Cr2MoO6 (Aea2)

The starting structure is that of Bi2WO6 (Aea2), with Bi replaced by Cr, and W replaced by Mo.

Method
VASP relaxed the atoms and the lattice in PBE+U, with PBE PAW potentials (O, Cr_pv, Mo_pv), a 520 eV cutoff, Gaussian smearing of 0.05 eV, U = 3.7 eV on Cr d, U = 4.38 eV on Mo d and 4×5×5 k-points along the computed cell's own vectors. r2SCAN was run once at that geometry, with no U, from the same starting spins. Its potential for Cr has the 3p shell in the core. The spins are collinear and spin–orbit coupling is left out, so no moment has an orbital part. An atom's moment is the part within a sphere round it, so the atoms' moments needn't add up to the cell's. In a test, such moments on V to Ni lay typically 0.2 to 0.4 μB from measured ordered moments. In a test, a search of spin orders like the one below ended with antiparallel spins for three in four known antiferromagnets, and with parallel ones for seven in eight ferromagnets.

Computing times, on virtual CPUs of a shared Intel Xeon server
Method | k-points | Work | Runs | Total CPU time
PBE+U (VASP) | 4×5×5 | 1 cell of 18 atoms, relaxed | 7 | 2.4 h
r2SCAN (VASP) | 4×5×5 | 1 cell of 18 atoms, fixed geometry | 1 | 52 min
A total includes any relaxation, mostly from another method's geometry, and further runs for band edges, spin states, other properties or references, whose cells and meshes can differ.

The PBE+U formation energy is against the pure elements, each relaxed by the same method but with no U on Cr or Mo. It includes the fitted corrections of Wang et al. (2021) that the Materials Project uses: −0.687 eV for each O, −1.999 eV for each Cr and −3.202 eV for each Mo. In a test on known compounds, such values lay typically 0.05 eV per atom from measured enthalpies, and over 0.18 in one case of ten. It doesn't show whether the crystal is stable against other compounds.

Structure
The crystal is orthorhombic, Aea2 (No. 41), with a = 5.392 Å, b = 15.567 Å, c = 5.421 Å. These and the sites are of the conventional cell, and the computed one has 18 atoms.

Element | Site | Position | Spin moment in PBE+U (μB) | Spin moment in r2SCAN (μB)
O | 8b | 0.3557, 0.3929, 0.1004 | −0.03 | −0.01
O | 8b | 0.2657, 0.0379, 0.3194 | 0.00 | 0.01
O | 8b | 0.1079, 0.2588, 0.2213 | −0.06 | −0.03
Cr | 8b | 0.3704, 0.3133, 0.3952 | 2.96 | 2.89
Mo | 4a | 0, 0, 0.0175 | 0.07 | 0.08

Results
Net spin moment of the 18-atom cell: PBE+U gives 12.00 μB, r2SCAN gives 12.00 μB
Formation energy: PBE+U gives −2.073 eV/atom
Volume: PBE+U gives 12.64 Å³ per atom

In PBE+U the state given has parallel spins, and a gap at the computed k-points. Its spins started with sizes of 4 μB on Cr and 1 μB on Mo. The crystal was first relaxed from a start with parallel spins, and two other patterns of signs were then tried at that geometry. The first state is the one given. The nearest other had antiparallel spins that cancel, and lay 13 meV per atom of Cr above it. An order that wasn't tried may lie lower. The relaxation kept the symmetry of the atoms and their starting spins. Any distortions of under 0.02 Å were then averaged out.